Relaxed structures: Ca3Ag3PSb2

In Ca3Ag3PSb2, a fraction x of the Ag atoms was replaced by Au. Every composition used one cell of 9 atoms with 3 of these sites, and the atoms and the lattice relaxed.

Ca3Ag3PSb2 (P-62m), relaxed in PBEsol (VASP):
{"group": "P-62m", "cell": {"a": 7.278, "c": 4.397}, "sites": [["Ag", "3g", 0, 0.7648, 0.5], ["Ca", "3f", 0, 0.3938, 0], ["P", "1a", 0, 0, 0], ["Sb", "2d", "1/3", "2/3", 0.5]]}

Ca3Ag3PSb2 (P-62m), relaxed in BEEF-vdW (VASP):
{"group": "P-62m", "cell": {"a": 7.506, "c": 4.493}, "sites": [["Ag", "3g", 0, 0.7626, 0.5], ["Ca", "3f", 0, 0.3886, 0], ["P", "1a", 0, 0, 0], ["Sb", "2d", "1/3", "2/3", 0.5]]}

Ca3Ag2AuPSb2 (Amm2), relaxed in PBEsol (VASP):
{"group": "Amm2", "cell": {"a": 4.399, "b": 12.615, "c": 7.226}, "sites": [["Ag", "4e", 0.5, 0.1171, 0.117], ["Au", "2b", 0.5, 0, 0.7569], ["Ca", "2a", 0, 0, 0.3997], ["Ca", "4d", 0, 0.1944, 0.804], ["P", "2a", 0, 0, 0.0019], ["Sb", "4e", 0.5, 0.1674, 0.4997]]}

Ca3Ag2AuPSb2 (Amm2), relaxed in BEEF-vdW (VASP):
{"group": "Amm2", "cell": {"a": 4.495, "b": 12.987, "c": 7.471}, "sites": [["Ag", "4e", 0.5, 0.1172, 0.1187], ["Au", "2b", 0.5, 0, 0.7493], ["Ca", "2a", 0, 0, 0.3957], ["Ca", "4d", 0, 0.1907, 0.8069], ["P", "2a", 0, 0, 0.0045], ["Sb", "4e", 0.5, 0.1683, 0.4996]]}

Ca3AgAu2PSb2 (Amm2), unstable to distortion according to a learned potential, relaxed in PBEsol (VASP):
{"group": "Amm2", "cell": {"a": 4.392, "b": 12.494, "c": 7.264}, "sites": [["Ag", "2b", 0.5, 0, 0.7675], ["Au", "4e", 0.5, 0.1216, 0.1202], ["Ca", "2a", 0, 0, 0.3856], ["Ca", "4d", 0, 0.198, 0.8036], ["P", "2a", 0, 0, 0.999], ["Sb", "4e", 0.5, 0.1656, 0.5002]]}

Ca3AgAu2PSb2 (Amm2), unstable to distortion according to a learned potential, relaxed in BEEF-vdW (VASP):
{"group": "Amm2", "cell": {"a": 4.488, "b": 12.925, "c": 7.477}, "sites": [["Ag", "2b", 0.5, 0, 0.7697], ["Au", "4e", 0.5, 0.1263, 0.1213], ["Ca", "2a", 0, 0, 0.377], ["Ca", "4d", 0, 0.1957, 0.8067], ["P", "2a", 0, 0, 0.997], ["Sb", "4e", 0.5, 0.1639, 0.5002]]}

Ca3Au3PSb2 (P-62m), unstable to distortion according to a learned potential, relaxed in PBEsol (VASP):
{"group": "P-62m", "cell": {"a": 7.221, "c": 4.391}, "sites": [["Au", "3g", 0, 0.7585, 0.5], ["Ca", "3f", 0, 0.391, 0], ["P", "1a", 0, 0, 0], ["Sb", "2d", "1/3", "2/3", 0.5]]}

Ca3Au3PSb2 (P-62m), unstable to distortion according to a learned potential, relaxed in BEEF-vdW (VASP):
{"group": "P-62m", "cell": {"a": 7.453, "c": 4.479}, "sites": [["Au", "3g", 0, 0.7544, 0.5], ["Ca", "3f", 0, 0.3847, 0], ["P", "1a", 0, 0, 0], ["Sb", "2d", "1/3", "2/3", 0.5]]}
